Cr2AlVSe6 (R3)

This crystal was modelled from Cr2AlNbTe6 (R3; itself made from CrSiTe3 by substitution) by replacing Te by Se, then replacing Nb by V.

VASP relaxed the cell in PBEsol, with PBE PAW potentials (Al, V_sv, Cr_pv, Se), a 500 eV cutoff, Gaussian smearing of 0.1 eV. A copy was also relaxed with the machine-learned potential MACE-MPA-0.

Computing times, on virtual CPUs of a shared server
Method | k-points | One run
PBEsol (VASP) | 6×6×6 | 3.3 min on 6 CPUs
rSCAN (VASP) | 6×6×6 | 7.4 min on 4 CPUs
MACE-MPA-0 | n/a | under 1 s on 1 CPU
One run is the wall time to compute the 10-atom cell from scratch, at fixed geometry with those k-points, plus any analysis of its bands, orbitals and charges, which differs between methods.

Bulk Cr2AlVSe6 was computed with parallel spins. At its relaxed geometry under PBEsol, the lower of two antiparallel starts ends within 15 meV per magnetic atom, so the true order is left open.

Formation energy (eV/atom): PBEsol gives −0.615, MACE-MPA-0 gives −0.636
Spin moment per atom (μB): PBEsol gives 0.80
Volume per atom (Å³): PBEsol gives 19.46, MACE-MPA-0 gives 20.61
Bulk modulus (GPa): MACE-MPA-0 gives 52

It has no band gap in PBEsol.

At 0 K, MACE-MPA-0 finds no imaginary vibration in a supercell of 80 atoms.

The crystal is trigonal (R3). Its primitive cell in POSCAR format:
Cr2AlVSe6
1.0
3.1412 -1.8136 -5.6947
-3.1412 -1.8136 -5.6947
0 3.6271 -5.6947
Al Cr V Se
1 2 1 6
Direct
0.0234 0.0234 0.0234
0.6778 0.6778 0.6778
0.3503 0.3503 0.3503
0.8494 0.8494 0.8494
0.7565 0.095 0.444
0.444 0.7565 0.095
0.095 0.444 0.7565
0.9415 0.5985 0.2637
0.5985 0.2637 0.9415
0.2637 0.9415 0.5985